Relaxed structures: Zn3S2Se

In Zn3S2Se, every Zn atom was replaced by Cu or Hg. Each began in the structure of Zn3S2Se, and the atoms and the lattice relaxed within its symmetry.

Zn3S2Se (P-4m2), relaxed in r2SCAN (VASP):
{"group": "P-4m2", "cell": {"a": 3.877, "c": 16.436}, "sites": [["S", "2g", 0, 0.5, 0.2593], ["S", "2g", 0, 0.5, 0.5802], ["Se", "2g", 0, 0.5, 0.9106], ["Zn", "1a", 0, 0, 0], ["Zn", "1c", 0.5, 0.5, 0.5], ["Zn", "2e", 0, 0, 0.3397], ["Zn", "2f", 0.5, 0.5, 0.179]]}

Cu3S2Se (P-4m2), relaxed in PBEsol (GPAW):
{"group": "P-4m2", "cell": {"a": 3.708, "c": 15.628}, "sites": [["Cu", "1a", 0, 0, 0], ["Cu", "1c", 0.5, 0.5, 0.5], ["Cu", "2e", 0, 0, 0.341], ["Cu", "2f", 0.5, 0.5, 0.1834], ["S", "2g", 0, 0.5, 0.2606], ["S", "2g", 0, 0.5, 0.5795], ["Se", "2g", 0, 0.5, 0.9095]]}

Hg3S2Se (P-4m2), relaxed in PBEsol (GPAW):
{"group": "P-4m2", "cell": {"a": 4.233, "c": 17.905}, "sites": [["Hg", "1a", 0, 0, 0], ["Hg", "1c", 0.5, 0.5, 0.5], ["Hg", "2e", 0, 0, 0.3393], ["Hg", "2f", 0.5, 0.5, 0.1782], ["S", "2g", 0, 0.5, 0.2587], ["S", "2g", 0, 0.5, 0.5804], ["Se", "2g", 0, 0.5, 0.911]]}
